Relaxed structures: Sc2HfS4

One point defect at a time was put into Sc2HfS4: S vacancy (4-fold site); Sc vacancy; H interstitial. The perfect cell has 28 atoms. Its lattice was held, and the atoms relaxed.

Sc2HfS4 (Cmmm), relaxed in r2SCAN:
{"group": "Cmmm", "cell": {"a": 7.392, "b": 10.268, "c": 3.636}, "sites": [["Hf", "2c", 0, 0.5, 0.5], ["S", "4g", 0.2449, 0.5, 0], ["S", "4j", 0, 0.2476, 0.5], ["Sc", "4e", 0.25, 0.25, 0]]}

A neutral S vacancy (4-fold site) in Sc2HfS4 (Cmmm), 28-atom cell, relaxed in r2SCAN:
{"group": "Imm2", "cell": {"a": 10.268, "b": 14.543, "c": 7.392}, "sites": [["Hf", "4d", 0, 0.1188, 0.4975], ["Hf", "4d", 0, 0.3737, 0.4994], ["S", "2a", 0, 0, 0.7518], ["S", "2b", 0, 0.5, 0.2553], ["S", "2b", 0, 0.5, 0.7447], ["S", "4d", 0, 0.2457, 0.2563], ["S", "4d", 0, 0.2467, 0.7403], ["S", "8e", 0.2469, 0.1244, 0.0015], ["S", "8e", 0.248, 0.375, 0], ["Sc", "4c", 0.247, 0.5, 0.7523], ["Sc", "4c", 0.2489, 0.5, 0.2508], ["Sc", "8e", 0.2495, 0.2491, 0.7497]]}

A neutral S vacancy (4-fold site) in Sc2HfS4 (Cmmm), 28-atom cell, relaxed in PBEsol:
{"group": "Imm2", "cell": {"a": 10.127, "b": 14.334, "c": 7.301}, "sites": [["Hf", "4d", 0, 0.1241, 0.5012], ["Hf", "4d", 0, 0.3751, 0.4989], ["S", "2a", 0, 0, 0.7521], ["S", "2b", 0, 0.5, 0.249], ["S", "2b", 0, 0.5, 0.7505], ["S", "4d", 0, 0.247, 0.2507], ["S", "4d", 0, 0.2482, 0.7463], ["S", "8e", 0.2438, 0.1247, 0.001], ["S", "8e", 0.2463, 0.3755, 0.9996], ["Sc", "4c", 0.2456, 0.5, 0.7483], ["Sc", "4c", 0.2492, 0.5, 0.2513], ["Sc", "8e", 0.2492, 0.2505, 0.2506]]}

A neutral Sc vacancy in Sc2HfS4 (Cmmm), 28-atom cell, relaxed in r2SCAN:
{"group": "C2/m", "cell": {"a": 12.653, "b": 14.543, "c": 7.392, "beta": 125.75}, "sites": [["Hf", "8j", 0.2468, 0.3774, 0.494], ["S", "4i", 0.2475, 0, 0.7371], ["S", "4i", 0.2497, 0, 0.2529], ["S", "8j", 0.0003, 0.374, 0.2541], ["S", "8j", 0.0012, 0.1258, 0.7533], ["S", "8j", 0.2491, 0.2495, 0.2559], ["Sc", "2a", 0, 0, 0], ["Sc", "2c", 0, 0, 0.5], ["Sc", "2d", 0, 0.5, 0.5], ["Sc", "4g", 0, 0.255, 0], ["Sc", "4h", 0, 0.2488, 0.5]]}

A neutral Sc vacancy in Sc2HfS4 (Cmmm), 28-atom cell, relaxed in PBEsol:
{"group": "C2/m", "cell": {"a": 12.484, "b": 14.334, "c": 7.301, "beta": 125.79}, "sites": [["Hf", "8j", 0.2477, 0.3771, 0.5005], ["S", "4i", 0.2492, 0, 0.2557], ["S", "4i", 0.2495, 0, 0.7504], ["S", "8j", 0.0017, 0.3754, 0.7532], ["S", "8j", 0.0042, 0.1259, 0.7525], ["S", "8j", 0.2494, 0.2493, 0.7469], ["Sc", "2a", 0, 0, 0], ["Sc", "2b", 0, 0.5, 0], ["Sc", "2c", 0, 0, 0.5], ["Sc", "4g", 0, 0.2498, 0], ["Sc", "4h", 0, 0.2544, 0.5]]}

A neutral H interstitial in Sc2HfS4 (Cmmm), 28-atom cell, relaxed in r2SCAN:
{"group": "Imm2", "cell": {"a": 7.392, "b": 14.543, "c": 10.268}, "sites": [["H", "2b", 0, 0.5, 0.3773], ["Hf", "4d", 0, 0.1276, 0.4982], ["Hf", "4d", 0, 0.3873, 0.4839], ["S", "4c", 0.2308, 0, 0.0036], ["S", "4c", 0.2422, 0, 0.4982], ["S", "4d", 0, 0.1245, 0.749], ["S", "4d", 0, 0.1248, 0.2472], ["S", "4d", 0, 0.3698, 0.2306], ["S", "4d", 0, 0.3757, 0.7422], ["S", "8e", 0.2395, 0.2539, 0.4952], ["Sc", "4c", 0.2414, 0.5, 0.2516], ["Sc", "4c", 0.2499, 0, 0.2479], ["Sc", "8e", 0.2489, 0.2511, 0.7455]]}

A neutral H interstitial in Sc2HfS4 (Cmmm), 28-atom cell, relaxed in PBEsol:
{"group": "Imm2", "cell": {"a": 7.301, "b": 14.334, "c": 10.127}, "sites": [["H", "2a", 0, 0, 0.376], ["Hf", "4d", 0, 0.1139, 0.485], ["Hf", "4d", 0, 0.3727, 0.4979], ["S", "4c", 0.2275, 0.5, 0.0025], ["S", "4c", 0.2466, 0.5, 0.498], ["S", "4d", 0, 0.1245, 0.7449], ["S", "4d", 0, 0.1297, 0.2283], ["S", "4d", 0, 0.3751, 0.2442], ["S", "4d", 0, 0.3757, 0.7517], ["S", "8e", 0.2438, 0.2462, 0.4958], ["Sc", "4c", 0.2421, 0, 0.2509], ["Sc", "4c", 0.2496, 0.5, 0.2475], ["Sc", "8e", 0.2491, 0.2492, 0.7459]]}
